Relaxed structures: ScNbSi

One point defect at a time was put into ScNbSi: Sc vacancy; Nb-on-Sc antisite; Nb vacancy. The perfect cell has 24 atoms. Its lattice was held, and the atoms relaxed.

A neutral Sc vacancy in ScNbSi (P4/nmm), 24-atom cell, relaxed in r2SCAN (VASP):
{"group": "I4mm", "cell": {"a": 7.791, "c": 14.697}, "sites": [["Nb", "8d", 0, 0.2493, 0.0016], ["Nb", "8d", 0, 0.2496, 0.499], ["Sc", "2a", 0, 0, 0.6767], ["Sc", "4b", 0, 0.5, 0.1738], ["Sc", "8c", 0.2482, 0.2482, 0.3243], ["Si", "2a", 0, 0, 0.3719], ["Si", "2a", 0, 0, 0.8729], ["Si", "4b", 0, 0.5, 0.3694], ["Si", "8c", 0.2473, 0.2473, 0.6287]]}

A neutral Sc vacancy in ScNbSi (P4/nmm), 24-atom cell, relaxed in PBEsol (Quantum ESPRESSO):
{"group": "I4mm", "cell": {"a": 7.698, "c": 14.613}, "sites": [["Nb", "8d", 0, 0.2494, 0.0013], ["Nb", "8d", 0, 0.2498, 0.4992], ["Sc", "2a", 0, 0, 0.6777], ["Sc", "4b", 0, 0.5, 0.1753], ["Sc", "8c", 0.249, 0.249, 0.3235], ["Si", "2a", 0, 0, 0.371], ["Si", "2a", 0, 0, 0.8717], ["Si", "4b", 0, 0.5, 0.3687], ["Si", "8c", 0.2486, 0.2486, 0.6296]]}

A neutral Nb-on-Sc antisite in ScNbSi (P4/nmm), 24-atom cell, relaxed in r2SCAN (VASP):
{"group": "I4mm", "cell": {"a": 7.791, "c": 14.697}, "sites": [["Nb", "2a", 0, 0, 0.1753], ["Nb", "8d", 0, 0.2493, 0.0002], ["Nb", "8d", 0, 0.2513, 0.5006], ["Sc", "2a", 0, 0, 0.6772], ["Sc", "4b", 0, 0.5, 0.1769], ["Sc", "8c", 0.2446, 0.2446, 0.3216], ["Si", "2a", 0, 0, 0.3673], ["Si", "2a", 0, 0, 0.87], ["Si", "4b", 0, 0.5, 0.3715], ["Si", "8c", 0.245, 0.245, 0.1309]]}

A neutral Nb-on-Sc antisite in ScNbSi (P4/nmm), 24-atom cell, relaxed in PBEsol (Quantum ESPRESSO):
{"group": "I4mm", "cell": {"a": 7.698, "c": 14.613}, "sites": [["Nb", "2a", 0, 0, 0.1762], ["Nb", "8d", 0, 0.2495, 0.0002], ["Nb", "8d", 0, 0.2509, 0.5005], ["Sc", "2a", 0, 0, 0.6777], ["Sc", "4b", 0, 0.5, 0.1776], ["Sc", "8c", 0.246, 0.246, 0.3211], ["Si", "2a", 0, 0, 0.3664], ["Si", "2a", 0, 0, 0.8694], ["Si", "4b", 0, 0.5, 0.3708], ["Si", "8c", 0.2447, 0.2447, 0.1315]]}

A neutral Nb vacancy in ScNbSi (P4/nmm), 24-atom cell, relaxed in r2SCAN (VASP):
{"group": "I-4m2", "cell": {"a": 7.791, "c": 14.697}, "sites": [["Nb", "2a", 0, 0, 0], ["Nb", "4f", 0, 0.5, 0.5035], ["Nb", "8g", 0.2367, 0.2367, 0.5], ["Sc", "8i", 0, 0.2444, 0.3258], ["Sc", "8i", 0, 0.2481, 0.8248], ["Si", "8i", 0, 0.2537, 0.1256], ["Si", "8i", 0, 0.254, 0.6332]]}

A neutral Nb vacancy in ScNbSi (P4/nmm), 24-atom cell, relaxed in PBEsol (Quantum ESPRESSO):
{"group": "I-4m2", "cell": {"a": 7.698, "c": 14.613}, "sites": [["Nb", "2b", 0, 0, 0.5], ["Nb", "4f", 0, 0.5, 0.0047], ["Nb", "8g", 0.2322, 0.2322, 0], ["Sc", "8i", 0, 0.2457, 0.8241], ["Sc", "8i", 0, 0.247, 0.3247], ["Si", "8i", 0, 0.2539, 0.6249], ["Si", "8i", 0, 0.2539, 0.1352]]}
